Relaxed structures: YZr3N4

In YZr3N4, every Y atom was replaced by La or Lu. Each began in the structure of YZr3N4, and the atoms and the lattice relaxed within its symmetry.

YZr3N4 (Cmmm), relaxed in revTPSS (VASP):
{"group": "Cmmm", "cell": {"a": 6.589, "b": 9.295, "c": 3.279}, "sites": [["N", "4h", 0.2384, 0.5, 0.5], ["N", "4i", 0, 0.2552, 0], ["Y", "2a", 0, 0, 0], ["Zr", "2b", 0, 0.5, 0], ["Zr", "4f", 0.25, 0.25, 0.5]]}

LaZr3N4 (Cmmm), relaxed in PBEsol (our DFT code):
{"group": "Cmmm", "cell": {"a": 6.739, "b": 9.434, "c": 3.29}, "sites": [["La", "2a", 0, 0, 0], ["N", "4h", 0.2223, 0.5, 0.5], ["N", "4i", 0, 0.2626, 0], ["Zr", "2b", 0, 0.5, 0], ["Zr", "4f", 0.25, 0.25, 0.5]]}

LuZr3N4 (Cmmm), relaxed in PBEsol (our DFT code):
{"group": "Cmmm", "cell": {"a": 6.487, "b": 9.158, "c": 3.235}, "sites": [["Lu", "2a", 0, 0, 0], ["N", "4h", 0.245, 0.5, 0.5], ["N", "4i", 0, 0.252, 0], ["Zr", "2b", 0, 0.5, 0], ["Zr", "4f", 0.25, 0.25, 0.5]]}

LuZr3N4 (Cmmm), relaxed in revTPSS (VASP):
{"group": "Cmmm", "cell": {"a": 6.489, "b": 9.162, "c": 3.235}, "sites": [["Lu", "2a", 0, 0, 0], ["N", "4h", 0.2456, 0.5, 0.5], ["N", "4i", 0, 0.2516, 0], ["Zr", "2b", 0, 0.5, 0], ["Zr", "4f", 0.25, 0.25, 0.5]]}
